Relaxed structures: PdSeS

One point defect at a time was put into PdSeS: S vacancy; Pd vacancy. The perfect cell has 24 atoms. Its lattice was held, and the atoms relaxed.

PdSeS (Pca21), relaxed in r2SCAN+rVV10 (VASP):
{"group": "Pca2_1", "cell": {"a": 7.679, "b": 5.73, "c": 5.623}, "sites": [["Pd", "4a", 0.0017, 0.2418, 0.0043], ["S", "4a", 0.0836, 0.8659, 0.8893], ["Se", "4a", 0.0918, 0.364, 0.6064]]}

PdSeS (Pca21), relaxed in rev-vdW-DF2 (VASP):
{"group": "Pca2_1", "cell": {"a": 7.466, "b": 5.772, "c": 5.672}, "sites": [["Pd", "4a", 0.0028, 0.2413, 0.0049], ["S", "4a", 0.0878, 0.8662, 0.8884], ["Se", "4a", 0.0957, 0.3644, 0.6067]]}

A neutral S vacancy in PdSeS (Pca21), 24-atom cell, relaxed in r2SCAN+rVV10 (VASP):
23
Lattice="0 5.7299 5.6232 0 -5.7299 5.6232 7.679 0 5.6232" pbc="T T T"
Se 0.422 -1.825 2.5
Pd 0.103 1.347 2.772
S 3.153 0.739 3.407
Se 3.085 -2.1 4.995
Pd 0.297 -1.381 5.535
Pd 3.829 1.357 5.58
S 0.635 -4.985 6.23
S 4.474 -0.801 6.213
S 0.755 0.833 6.269
Se 4.516 -3.678 7.819
Se 0.69 -2.102 7.84
Se 4.552 2.057 7.82
Pd 3.803 -1.415 8.386
Pd 0.039 1.413 8.442
Pd 3.772 4.31 8.368
S 3.187 0.743 9.022
Se 7.054 -3.563 10.629
Se 3.114 -2.105 10.631
Se 7.037 2.011 10.641
Pd 3.807 1.363 11.202
Pd 7.592 4.365 11.288
S 4.471 -0.792 11.841
S 7.077 -0.752 14.698

A neutral S vacancy in PdSeS (Pca21), 24-atom cell, relaxed in rev-vdW-DF2 (VASP):
23
Lattice="0 5.7715 5.6721 0 -5.7715 5.6721 7.4658 0 5.6721" pbc="T T T"
Se 0.444 -1.858 2.506
Pd 0.139 1.349 2.807
S 3.015 0.741 3.442
Se 2.964 -2.111 5.034
Pd 0.313 -1.382 5.575
Pd 3.715 1.365 5.63
S 0.663 -5.021 6.286
S 4.384 -0.803 6.28
S 0.767 0.838 6.331
Se 4.407 -3.7 7.89
Se 0.696 -2.11 7.91
Se 4.458 2.072 7.889
Pd 3.643 4.341 8.431
Pd 3.663 -1.423 8.455
Pd 0.03 1.417 8.51
S 3.06 0.753 9.104
Se 6.832 -3.585 10.72
Se 2.984 -2.119 10.727
Se 6.825 2.027 10.727
Pd 3.692 1.371 11.301
Pd 7.403 4.393 11.377
S 4.373 -0.797 11.946
S 6.841 -0.756 14.831

A neutral Pd vacancy in PdSeS (Pca21), 24-atom cell, relaxed in r2SCAN+rVV10 (VASP):
23
Lattice="0 5.7299 5.6232 0 -5.7299 5.6232 7.679 0 5.6232" pbc="T T T"
S 3.275 0.781 3.402
Se 3.298 -2.012 5.105
Pd 0.013 -1.388 5.595
Pd 3.862 1.379 5.601
Pd 0.016 4.34 5.601
S 0.644 -4.95 6.244
S 4.712 -0.728 6.186
S 0.641 0.766 6.232
Se 4.558 -3.613 7.842
Se 0.738 -2.084 7.83
Se 4.443 2.026 7.893
Se 0.732 3.664 7.855
Pd 7.661 1.39 8.408
Pd 3.8 4.328 8.407
S 7.022 -0.773 9.052
S 3.111 0.789 9.115
Se 3.008 -2.135 10.618
Se 6.963 2.074 10.648
Se 6.968 -3.642 10.652
Pd 3.849 1.398 11.242
S 4.309 -0.827 11.817
Pd 7.666 1.389 14.03
S 7.04 -0.788 14.655

A neutral Pd vacancy in PdSeS (Pca21), 24-atom cell, relaxed in rev-vdW-DF2 (VASP):
23
Lattice="0 5.7715 5.6721 0 -5.7715 5.6721 7.4658 0 5.6721" pbc="T T T"
S 3.156 0.79 3.438
Se 3.19 -2.027 5.153
Pd 0.022 -1.398 5.641
Pd 3.77 1.387 5.647
Pd 0.008 4.373 5.648
S 4.645 -0.737 6.242
S 0.65 -4.985 6.306
S 0.659 0.767 6.29
Se 4.451 -3.621 7.909
Se 0.745 -2.104 7.895
Se 0.752 3.692 7.919
Se 4.345 2.044 7.96
Pd 7.435 1.397 8.48
Pd 3.683 4.364 8.479
S 6.8 -0.781 9.138
S 2.991 0.79 9.196
Se 6.742 -3.663 10.738
Se 2.875 -2.15 10.707
Se 6.732 2.081 10.741
Pd 3.755 1.404 11.335
S 4.212 -0.834 11.922
Pd 7.452 1.397 14.149
S 6.807 -0.795 14.782
